Relaxed structures: IrPdGe

In IrPdGe, one Ge atom in 8 was replaced by Al, Si or Bi. All runs used one cell of 24 atoms, in which the atoms and the lattice relaxed.

Al substituting for Ge in IrPdGe (P4/nmm), 1 in 8, relaxed in r2SCAN (VASP):
{"group": "I4mm", "cell": {"a": 7.806, "c": 12.429}, "sites": [["Al", "2a", 0, 0, 0.1188], ["Ge", "2a", 0, 0, 0.6283], ["Ge", "4b", 0, 0.5, 0.1206], ["Ge", "8c", 0.2439, 0.2439, 0.3779], ["Ir", "8d", 0, 0.2484, 0.5058], ["Ir", "8d", 0, 0.2513, 0.9941], ["Pd", "2a", 0, 0, 0.3155], ["Pd", "2a", 0, 0, 0.8209], ["Pd", "4b", 0, 0.5, 0.3115], ["Pd", "8c", 0.2284, 0.2284, 0.1854]]}

Al substituting for Ge in IrPdGe (P4/nmm), 1 in 8, relaxed in PBEsol (VASP):
{"group": "I4mm", "cell": {"a": 7.68, "c": 12.517}, "sites": [["Al", "2a", 0, 0, 0.1234], ["Ge", "2a", 0, 0, 0.6315], ["Ge", "4b", 0, 0.5, 0.1249], ["Ge", "8c", 0.2449, 0.2449, 0.3738], ["Ir", "8d", 0, 0.2486, 0.5048], ["Ir", "8d", 0, 0.2511, 0.995], ["Pd", "2a", 0, 0, 0.3178], ["Pd", "2a", 0, 0, 0.8226], ["Pd", "4b", 0, 0.5, 0.315], ["Pd", "8c", 0.2331, 0.2331, 0.1825]]}

Si substituting for Ge in IrPdGe (P4/nmm), 1 in 8, relaxed in r2SCAN (VASP):
{"group": "I4mm", "cell": {"a": 7.785, "c": 12.438}, "sites": [["Ge", "2a", 0, 0, 0.6252], ["Ge", "4b", 0, 0.5, 0.1227], ["Ge", "8c", 0.2475, 0.2475, 0.3785], ["Ir", "8d", 0, 0.2492, 0.5029], ["Ir", "8d", 0, 0.2496, 0.9997], ["Pd", "2a", 0, 0, 0.3005], ["Pd", "2a", 0, 0, 0.817], ["Pd", "4b", 0, 0.5, 0.314], ["Pd", "8c", 0.2355, 0.2355, 0.1867], ["Si", "2a", 0, 0, 0.1126]]}

Si substituting for Ge in IrPdGe (P4/nmm), 1 in 8, relaxed in PBEsol (VASP):
{"group": "I4mm", "cell": {"a": 7.688, "c": 12.459}, "sites": [["Ge", "2a", 0, 0, 0.6302], ["Ge", "4b", 0, 0.5, 0.126], ["Ge", "8c", 0.2468, 0.2468, 0.3749], ["Ir", "8d", 0, 0.2486, 0.5037], ["Ir", "8d", 0, 0.2503, 0.9987], ["Pd", "2a", 0, 0, 0.3047], ["Pd", "2a", 0, 0, 0.8216], ["Pd", "4b", 0, 0.5, 0.3169], ["Pd", "8c", 0.232, 0.232, 0.1833], ["Si", "2a", 0, 0, 0.1153]]}

Bi substituting for Ge in IrPdGe (P4/nmm), 1 in 8, relaxed in r2SCAN (VASP):
{"group": "I4mm", "cell": {"a": 7.842, "c": 12.678}, "sites": [["Bi", "2a", 0, 0, 0.1376], ["Ge", "2a", 0, 0, 0.6192], ["Ge", "4b", 0, 0.5, 0.1189], ["Ge", "8c", 0.249, 0.249, 0.3766], ["Ir", "8d", 0, 0.252, 0.4995], ["Ir", "8d", 0, 0.2529, 0.9936], ["Pd", "2a", 0, 0, 0.3419], ["Pd", "2a", 0, 0, 0.8155], ["Pd", "4b", 0, 0.5, 0.3087], ["Pd", "8c", 0.223, 0.223, 0.688]]}

Bi substituting for Ge in IrPdGe (P4/nmm), 1 in 8, relaxed in PBEsol (VASP):
{"group": "I4mm", "cell": {"a": 7.75, "c": 12.669}, "sites": [["Bi", "2a", 0, 0, 0.1415], ["Ge", "2a", 0, 0, 0.6201], ["Ge", "4b", 0, 0.5, 0.1231], ["Ge", "8c", 0.2499, 0.2499, 0.8733], ["Ir", "8d", 0, 0.2524, 0.995], ["Ir", "8d", 0, 0.2532, 0.4986], ["Pd", "2a", 0, 0, 0.3444], ["Pd", "2a", 0, 0, 0.8167], ["Pd", "4b", 0, 0.5, 0.313], ["Pd", "8c", 0.2233, 0.2233, 0.6844]]}
